Relaxed structures: BeS

In BeS, every S atom was replaced by Se or Te. Each began in the structure of BeS, and the atoms and the lattice relaxed within its symmetry.

BeS (P-3m1), relaxed in HSE06+D3 (VASP):
{"group": "P-3m1", "cell": {"a": 3.443, "c": 6.145}, "sites": [["Be", "2d", "1/3", "2/3", 0.6287], ["S", "2d", "1/3", "2/3", 0.2739]]}

BeS (P-3m1), relaxed in rev-vdW-DF2 (Quantum ESPRESSO):
{"group": "P-3m1", "cell": {"a": 3.469, "c": 6.022}, "sites": [["Be", "2d", "1/3", "2/3", 0.3659], ["S", "2d", "1/3", "2/3", 0.7327]]}

BeS (P-3m1), relaxed in LDA (GPAW):
{"group": "P-3m1", "cell": {"a": 3.425, "c": 5.921}, "sites": [["Be", "2d", "1/3", "2/3", 0.6326], ["S", "2d", "1/3", "2/3", 0.2652]]}

BeSe (P-3m1), relaxed in HSE06+D3 (VASP):
{"group": "P-3m1", "cell": {"a": 3.618, "c": 6.482}, "sites": [["Be", "2d", "1/3", "2/3", 0.6205], ["Se", "2d", "1/3", "2/3", 0.2666]]}

BeSe (P-3m1), relaxed in LDA (GPAW):
{"group": "P-3m1", "cell": {"a": 3.594, "c": 6.253}, "sites": [["Be", "2d", "1/3", "2/3", 0.377], ["Se", "2d", "1/3", "2/3", 0.7425]]}

BeTe (P-3m1), relaxed in HSE06+D3 (VASP):
{"group": "P-3m1", "cell": {"a": 3.918, "c": 7.035}, "sites": [["Be", "2d", "1/3", "2/3", 0.3867], ["Te", "2d", "1/3", "2/3", 0.742]]}

BeTe (P-3m1), relaxed in rev-vdW-DF2 (Quantum ESPRESSO):
{"group": "P-3m1", "cell": {"a": 3.95, "c": 6.937}, "sites": [["Be", "2d", "1/3", "2/3", 0.615], ["Te", "2d", "1/3", "2/3", 0.2517]]}

BeTe (P-3m1), relaxed in LDA (GPAW):
{"group": "P-3m1", "cell": {"a": 3.88, "c": 6.76}, "sites": [["Be", "2d", "1/3", "2/3", 0.3846], ["Te", "2d", "1/3", "2/3", 0.7518]]}

BeSe (P-3m1), held on the lattice of BeS, relaxed in HSE06+D3 (VASP):
{"group": "P-3m1", "cell": {"a": 3.443, "c": 6.148}, "sites": [["Be", "2d", "1/3", "2/3", 0.3808], ["Se", "2d", "1/3", "2/3", 0.7507]]}

BeSe (P-3m1), held on the lattice of BeS, relaxed in rev-vdW-DF2 (Quantum ESPRESSO):
{"group": "P-3m1", "cell": {"a": 3.469, "c": 6.028}, "sites": [["Be", "2d", "1/3", "2/3", 0.3786], ["Se", "2d", "1/3", "2/3", 0.7575]]}

BeSe (P-3m1), held on the lattice of BeS, relaxed in LDA (GPAW):
{"group": "P-3m1", "cell": {"a": 3.425, "c": 5.921}, "sites": [["Be", "2d", "1/3", "2/3", 0.6209], ["Se", "2d", "1/3", "2/3", 0.2402]]}
